Relaxed structures: AlN

In AlN, one Al atom in 27 was replaced by Fe or Cd. All runs used one cell of 54 atoms, in which the atoms and the lattice relaxed.

Fe substituting for Al in AlN (F-43m), 1 in 27, spin-polarized, relaxed in r2SCAN (VASP):
{"group": "F-43m", "cell": {"a": 13.12}, "sites": [["Al", "16e", 0.1667, 0.1667, 0.6667], ["Al", "16e", 0.1667, 0.1667, 0.3333], ["Al", "24f", 0, 0, 0.3333], ["Al", "48h", 0.0003, 0.1671, 0.8328], ["Fe", "4a", 0, 0, 0], ["N", "4d", 0.25, 0.25, 0.75], ["N", "16e", 0.0833, 0.0833, 0.4167], ["N", "16e", 0.086, 0.086, 0.086], ["N", "24g", 0.0833, 0.25, 0.25], ["N", "48h", 0.0834, 0.0834, 0.7499]]}

Fe substituting for Al in AlN (F-43m), 1 in 27, spin-polarized, relaxed in PBEsol (GPAW):
{"group": "F-43m", "cell": {"a": 13.176}, "sites": [["Al", "16e", 0.1667, 0.1667, 0.6667], ["Al", "16e", 0.1667, 0.1667, 0.3333], ["Al", "24f", 0, 0, 0.3334], ["Al", "48h", 0.0004, 0.167, 0.833], ["Fe", "4a", 0, 0, 0], ["N", "4d", 0.25, 0.25, 0.75], ["N", "16e", 0.0833, 0.0833, 0.4167], ["N", "16e", 0.0856, 0.0856, 0.0856], ["N", "24g", 0.0833, 0.25, 0.25], ["N", "48h", 0.0834, 0.0834, 0.7499]]}

Cd substituting for Al in AlN (F-43m), 1 in 27, spin-polarized, relaxed in r2SCAN (VASP):
{"group": "F-43m", "cell": {"a": 13.178}, "sites": [["Al", "16e", 0.1667, 0.1667, 0.6667], ["Al", "16e", 0.1668, 0.1668, 0.3332], ["Al", "24f", 0, 0, 0.3332], ["Al", "48h", 0.0002, 0.1683, 0.8317], ["Cd", "4a", 0, 0, 0], ["N", "4d", 0.25, 0.25, 0.75], ["N", "16e", 0.0834, 0.0834, 0.4166], ["N", "16e", 0.0943, 0.0943, 0.0943], ["N", "24g", 0.0836, 0.25, 0.25], ["N", "48h", 0.0835, 0.0835, 0.75]]}

Cd substituting for Al in AlN (F-43m), 1 in 27, spin-polarized, relaxed in PBEsol (GPAW):
{"group": "F-43m", "cell": {"a": 13.23}, "sites": [["Al", "16e", 0.1667, 0.1667, 0.6667], ["Al", "16e", 0.1668, 0.1668, 0.3332], ["Al", "24f", 0, 0, 0.3332], ["Al", "48h", 0.0004, 0.1681, 0.8319], ["Cd", "4a", 0, 0, 0], ["N", "4d", 0.25, 0.25, 0.75], ["N", "16e", 0.0834, 0.0834, 0.4166], ["N", "16e", 0.0935, 0.0935, 0.0935], ["N", "24g", 0.0836, 0.25, 0.25], ["N", "48h", 0.0835, 0.0835, 0.7499]]}
